Crystal record: PbGe2Se3 (P21/m)

This crystal was built from PbSn2Se3 (P21/m) by replacing Sn by Ge.

GPAW relaxed the cell in PBEsol, with GPAW's PBE PAW data sets, plane waves to 550 eV, Gaussian smearing of 0.02 eV. A copy was also relaxed with the machine-learned potential PET-OMat-S.

Computing times, on virtual CPUs of a shared Intel Xeon server
Method | k-points | One run
PBEsol (GPAW) | 4×6×2 | 2.7 min on 2 CPUs
r2SCAN (GPAW) | 4×6×2 | 4.3 min on 8 CPUs
PET-OMat-S | n/a | under 1 s on 1 CPU
One run is the wall time to compute the 12-atom cell from scratch, at fixed geometry with those k-points, plus any analysis of its bands, orbitals and charges, which differs between methods.

data_PbGe2Se3
_symmetry_space_group_name_H-M 'P21/m'
_symmetry_Int_Tables_number 11
_cell_length_a 6.888
_cell_length_b 3.98
_cell_length_c 10.662
_cell_angle_alpha 90
_cell_angle_beta 102.3
_cell_angle_gamma 90
loop_
_atom_site_label
_atom_site_fract_x
_atom_site_fract_y
_atom_site_fract_z
Se1 0.3803 0.25 0.8493
Se2 0.283 0.25 0.5063
Se3 0.1481 0.25 0.1486
Ge1 0.7388 0.25 0.0062
Ge2 0.5124 0.25 0.3276
Pb1 0.0325 0.75 0.3265

Ge has 6 Se at 2.67 to 2.94 Å; Pb has 6 Se at 2.97 to 3.09 Å.

Method | Formation energy (eV/atom) | Volume per atom (Å³) | Bulk modulus (GPa)
PBEsol | −0.259 | 23.80 | n/a
PET-OMat-S | −0.261 | 27.12 | 18

It has no band gap in PBEsol. r2SCAN in the program VASP has no result, as its relaxation didn't settle in 14 steps.

At 0 K, PET-OMat-S finds no imaginary vibration in a supercell of 24 atoms.